Relaxed structures: Ta4W3

In Ta4W3, a fraction x of the Ta atoms was replaced by Nb. Every composition used one cell of 14 atoms with 8 of these sites, and the atoms and the lattice relaxed.

Ta4W3 (Fmmm), relaxed in r2SCAN (VASP):
{"group": "Fmmm", "cell": {"a": 4.558, "b": 4.559, "c": 22.965}, "sites": [["Ta", "8i", 0, 0, 0.1453], ["Ta", "8i", 0, 0, 0.4303], ["W", "4a", 0, 0, 0], ["W", "8i", 0, 0, 0.2834]]}

Ta4W3 (started in Fmmm), relaxed in PBEsol (Quantum ESPRESSO) (doubtful: it relaxed to a cell whose proportions differ from the given one's by over 8%):
{"group": "I4/mmm", "cell": {"a": 3.201, "c": 22.754}, "sites": [["Ta", "4e", 0, 0, 0.1451], ["Ta", "4e", 0, 0, 0.43], ["W", "2a", 0, 0, 0], ["W", "4e", 0, 0, 0.2837]]}

Ta3NbW3 (Amm2), relaxed in PBEsol (Quantum ESPRESSO) (doubtful: it relaxed to a cell whose proportions differ from the given one's by over 8%):
{"group": "Amm2", "cell": {"a": 4.527, "b": 4.527, "c": 22.727}, "sites": [["Nb", "2a", 0, 0, 0.8551], ["Nb", "2b", 0.5, 0, 0.0703], ["Ta", "2a", 0, 0, 0.1449], ["Ta", "2a", 0, 0, 0.4301], ["Ta", "2a", 0, 0, 0.5698], ["Ta", "2b", 0.5, 0, 0.3548], ["Ta", "2b", 0.5, 0, 0.645], ["Ta", "2b", 0.5, 0, 0.9296], ["W", "2a", 0, 0, 0.0003], ["W", "2a", 0, 0, 0.2838], ["W", "2a", 0, 0, 0.716], ["W", "2b", 0.5, 0, 0.2165], ["W", "2b", 0.5, 0, 0.4999], ["W", "2b", 0.5, 0, 0.7838]]}

Ta3Nb5W6 (Amm2), relaxed in PBEsol (Quantum ESPRESSO) (doubtful: it relaxed to a cell whose proportions differ from the given one's by over 8%):
{"group": "Amm2", "cell": {"a": 4.527, "b": 4.531, "c": 22.662}, "sites": [["Nb", "2a", 0, 0, 0.1445], ["Nb", "2a", 0, 0, 0.5704], ["Nb", "2a", 0, 0, 0.855], ["Nb", "2b", 0.5, 0, 0.0704], ["Nb", "2b", 0.5, 0, 0.3551], ["Ta", "2a", 0, 0, 0.4297], ["Ta", "2b", 0.5, 0, 0.6449], ["Ta", "2b", 0.5, 0, 0.9297], ["W", "2a", 0, 0, 0.0001], ["W", "2a", 0, 0, 0.2841], ["W", "2a", 0, 0, 0.7161], ["W", "2b", 0.5, 0, 0.216], ["W", "2b", 0.5, 0, 0.5004], ["W", "2b", 0.5, 0, 0.7838]]}

TaNb3W3 (Cmcm), relaxed in PBEsol (Quantum ESPRESSO) (doubtful: it relaxed to a cell whose proportions differ from the given one's by over 8%):
{"group": "Cmcm", "cell": {"a": 4.532, "b": 22.636, "c": 4.528}, "sites": [["Nb", "4c", 0, 0.1052, 0.75], ["Nb", "4c", 0, 0.1795, 0.25], ["Nb", "4c", 0, 0.3948, 0.75], ["Ta", "4c", 0, 0.3204, 0.25], ["W", "4c", 0, 0.0339, 0.25], ["W", "4c", 0, 0.25, 0.75], ["W", "4c", 0, 0.4658, 0.25]]}

Nb4W3 (Fmmm), relaxed in r2SCAN (VASP):
{"group": "Fmmm", "cell": {"a": 4.561, "b": 4.562, "c": 22.838}, "sites": [["Nb", "8i", 0, 0, 0.1448], ["Nb", "8i", 0, 0, 0.4297], ["W", "4a", 0, 0, 0], ["W", "8i", 0, 0, 0.2837]]}

Nb4W3 (started in Fmmm), relaxed in PBEsol (Quantum ESPRESSO) (doubtful: it relaxed to a cell whose proportions differ from the given one's by over 8%):
{"group": "I4/mmm", "cell": {"a": 3.202, "c": 22.621}, "sites": [["Nb", "4e", 0, 0, 0.1446], ["Nb", "4e", 0, 0, 0.4295], ["W", "2a", 0, 0, 0], ["W", "4e", 0, 0, 0.284]]}
